Trigonal Lu2TeS from first principles

This crystal was built from Y2TeS (P63/mmc; itself a constructed crystal) by relaxing it anew from a structure of space group R-3m, then replacing Y by Lu.

How was it computed?
Structure relaxed by PBEsol in our DFT code. Relaxed separately: the hybrid HSE06 (our DFT code), the machine-learned potential PET-OMat-S and r2SCAN (VASP).

Computing times, on virtual CPUs of a shared AMD EPYC server
Method | k-points | One run
PBEsol (our DFT code) | 11×11×11 | 57 s on 1 CPU
r2SCAN (VASP) | 11×11×11 | not given
HISS (our DFT code) | 6×6×6 | 2 min on 2 CPUs
HSE06 (our DFT code) | 9×9×9 | 2.2 min on 8 CPUs
PET-OMat-S | n/a | under 1 s on 1 CPU
One run is the wall time to compute the 4-atom cell from scratch, at fixed geometry with those k-points, plus any analysis of its bands, orbitals and charges, which differs between methods.

The formation energy's elemental references include the S8 molecule. The Fermi velocity is from interpolated bands, which at times puts it 10 to 20% too low. HSE06 tends to make a metal's bands too wide and its moments too large, so a GGA is often nearer to measurement. The density of states is a broadened average over interpolated bands, and can be 20% or more from the value at the Fermi level itself.

Where are the atoms?
The crystal is trigonal (R-3m). Its primitive cell in extended XYZ format, in Å:
4
Lattice="1.967 3.407 0 -1.967 3.407 0 0 -2.2713 6.6639" pbc="T T T"
S 0 2.271 3.332
Lu 0 0 4.662
Lu 0 4.543 2.002
Te 0 0 0

What does the calculation predict?
Property | PBEsol | HSE06 | PET-OMat-S | r2SCAN
Formation energy (eV/atom) | −1.572 | −1.657 | −1.511 | −1.694
Volume per atom (Å³) | 22.33 | 23.27 | 23.39 | 23.24
Bulk modulus (GPa) | n/a | n/a | 79 | n/a
Density of states at E_F (states/eV per atom) | 0.35 | 0.23 | n/a | 0.32
Mean Fermi velocity (10⁵ m/s) | 4.0 | 4.2 | n/a | 3.9

It has no band gap in PBEsol, and the states at the Fermi level are mainly Lu d. It has none in HSE06 either.

What is known of its stability?
At 0 K, PET-OMat-S finds no imaginary vibration in a supercell of 16 atoms.